Relaxed structures: Ta2NbW5

In Ta2NbW5, every Ta atom was replaced by Al or Mo. Each began in the structure of Ta2NbW5, and the atoms and the lattice relaxed within its symmetry.

Ta2NbW5 (Cmmm), relaxed in optPBE-vdW (VASP):
{"group": "Cmmm", "cell": {"a": 6.454, "b": 12.941, "c": 6.463}, "sites": [["Nb", "4j", 0, 0.2505, 0.5], ["Ta", "2a", 0, 0, 0], ["Ta", "2c", 0, 0.5, 0.5], ["Ta", "4i", 0, 0.2494, 0], ["W", "2b", 0, 0.5, 0], ["W", "2d", 0, 0, 0.5], ["W", "16r", 0.25, 0.3762, 0.2503]]}

Ta2NbW5 (Cmmm), relaxed in r2SCAN+SOC (our DFT code):
{"group": "Cmmm", "cell": {"a": 6.417, "b": 12.849, "c": 6.422}, "sites": [["Nb", "4j", 0, 0.2507, 0.5], ["Ta", "2a", 0, 0, 0], ["Ta", "2c", 0, 0.5, 0.5], ["Ta", "4i", 0, 0.2493, 0], ["W", "2b", 0, 0.5, 0], ["W", "2d", 0, 0, 0.5], ["W", "16r", 0.25, 0.3764, 0.2502]]}

Ta2NbW5 (Cmmm), relaxed in HSE06 (our DFT code):
{"group": "Cmmm", "cell": {"a": 6.413, "b": 12.82, "c": 6.403}, "sites": [["Nb", "4j", 0, 0.2509, 0.5], ["Ta", "2a", 0, 0, 0], ["Ta", "2c", 0, 0.5, 0.5], ["Ta", "4i", 0, 0.249, 0], ["W", "2b", 0, 0.5, 0], ["W", "2d", 0, 0, 0.5], ["W", "16r", 0.25, 0.3763, 0.2505]]}

Al2NbW5 (Cmmm), relaxed in PBEsol (our DFT code) (doubtful: two programs disagree under PBEsol):
{"group": "Cmmm", "cell": {"a": 6.566, "b": 12.876, "c": 5.912}, "sites": [["Al", "2a", 0, 0, 0], ["Al", "2c", 0, 0.5, 0.5], ["Al", "4i", 0, 0.2532, 0], ["Nb", "4j", 0, 0.2532, 0.5], ["W", "2b", 0, 0.5, 0], ["W", "2d", 0, 0, 0.5], ["W", "16r", 0.2448, 0.1245, 0.241]]}

Al2NbW5 (Cmmm), relaxed in r2SCAN+SOC (our DFT code):
{"group": "Cmmm", "cell": {"a": 6.612, "b": 12.908, "c": 5.941}, "sites": [["Al", "2a", 0, 0, 0], ["Al", "2c", 0, 0.5, 0.5], ["Al", "4i", 0, 0.2535, 0], ["Nb", "4j", 0, 0.2536, 0.5], ["W", "2b", 0, 0.5, 0], ["W", "2d", 0, 0, 0.5], ["W", "16r", 0.2446, 0.1243, 0.2405]]}

Al2NbW5 (Cmmm), relaxed in HSE06 (our DFT code):
{"group": "Cmmm", "cell": {"a": 6.629, "b": 13.053, "c": 5.845}, "sites": [["Al", "2a", 0, 0, 0], ["Al", "2c", 0, 0.5, 0.5], ["Al", "4i", 0, 0.2532, 0], ["Nb", "4j", 0, 0.2535, 0.5], ["W", "2b", 0, 0.5, 0], ["W", "2d", 0, 0, 0.5], ["W", "16r", 0.2453, 0.1242, 0.2352]]}

Mo2NbW5 (Cmmm), relaxed in PBEsol (our DFT code):
{"group": "Cmmm", "cell": {"a": 6.323, "b": 12.653, "c": 6.316}, "sites": [["Mo", "2a", 0, 0, 0], ["Mo", "2c", 0, 0.5, 0.5], ["Mo", "4i", 0, 0.25, 0], ["Nb", "4j", 0, 0.2498, 0.5], ["W", "2b", 0, 0.5, 0], ["W", "2d", 0, 0, 0.5], ["W", "16r", 0.25, 0.1241, 0.2478]]}

Mo2NbW5 (Cmmm), relaxed in optPBE-vdW (VASP):
{"group": "Cmmm", "cell": {"a": 6.397, "b": 12.808, "c": 6.394}, "sites": [["Mo", "2a", 0, 0, 0], ["Mo", "2c", 0, 0.5, 0.5], ["Mo", "4i", 0, 0.25, 0], ["Nb", "4j", 0, 0.2498, 0.5], ["W", "2b", 0, 0.5, 0], ["W", "2d", 0, 0, 0.5], ["W", "16r", 0.25, 0.1241, 0.2477]]}

Mo2NbW5 (Cmmm), relaxed in r2SCAN+SOC (our DFT code):
{"group": "Cmmm", "cell": {"a": 6.359, "b": 12.72, "c": 6.359}, "sites": [["Mo", "2a", 0, 0, 0], ["Mo", "2c", 0, 0.5, 0.5], ["Mo", "4i", 0, 0.25, 0], ["Nb", "4j", 0, 0.2498, 0.5], ["W", "2b", 0, 0.5, 0], ["W", "2d", 0, 0, 0.5], ["W", "16r", 0.25, 0.1239, 0.2474]]}

Mo2NbW5 (Cmmm), relaxed in HSE06 (our DFT code):
{"group": "Cmmm", "cell": {"a": 6.34, "b": 12.688, "c": 6.338}, "sites": [["Mo", "2a", 0, 0, 0], ["Mo", "2c", 0, 0.5, 0.5], ["Mo", "4i", 0, 0.2501, 0], ["Nb", "4j", 0, 0.2498, 0.5], ["W", "2b", 0, 0.5, 0], ["W", "2d", 0, 0, 0.5], ["W", "16r", 0.25, 0.1239, 0.2472]]}

Mo2NbW5 (Cmmm), held on the lattice of Ta2NbW5, relaxed in r2SCAN (our DFT code):
{"group": "Cmmm", "cell": {"a": 6.414, "b": 12.852, "c": 6.419}, "sites": [["Mo", "2a", 0, 0, 0], ["Mo", "2c", 0, 0.5, 0.5], ["Mo", "4i", 0, 0.2501, 0], ["Nb", "4j", 0, 0.2498, 0.5], ["W", "2b", 0, 0.5, 0], ["W", "2d", 0, 0, 0.5], ["W", "16r", 0.25, 0.1237, 0.2472]]}

Mo2NbW5 (Cmmm), held on the lattice of Ta2NbW5, relaxed in PBEsol (our DFT code):
{"group": "Cmmm", "cell": {"a": 6.375, "b": 12.786, "c": 6.385}, "sites": [["Mo", "2a", 0, 0, 0], ["Mo", "2c", 0, 0.5, 0.5], ["Mo", "4i", 0, 0.25, 0], ["Nb", "4j", 0, 0.2498, 0.5], ["W", "2b", 0, 0.5, 0], ["W", "2d", 0, 0, 0.5], ["W", "16r", 0.25, 0.1239, 0.2475]]}

Mo2NbW5 (Cmmm), held on the lattice of Ta2NbW5, relaxed in r2SCAN+SOC (our DFT code):
{"group": "Cmmm", "cell": {"a": 6.417, "b": 12.85, "c": 6.421}, "sites": [["Mo", "2a", 0, 0, 0], ["Mo", "2c", 0, 0.5, 0.5], ["Mo", "4i", 0, 0.25, 0], ["Nb", "4j", 0, 0.2498, 0.5], ["W", "2b", 0, 0.5, 0], ["W", "2d", 0, 0, 0.5], ["W", "16r", 0.25, 0.1238, 0.2472]]}

Mo2NbW5 (Cmmm), held on the lattice of Ta2NbW5, relaxed in HSE06 (our DFT code):
{"group": "Cmmm", "cell": {"a": 6.412, "b": 12.82, "c": 6.404}, "sites": [["Mo", "2a", 0, 0, 0], ["Mo", "2c", 0, 0.5, 0.5], ["Mo", "4i", 0, 0.2501, 0], ["Nb", "4j", 0, 0.2497, 0.5], ["W", "2b", 0, 0.5, 0], ["W", "2d", 0, 0, 0.5], ["W", "16r", 0.25, 0.1238, 0.247]]}
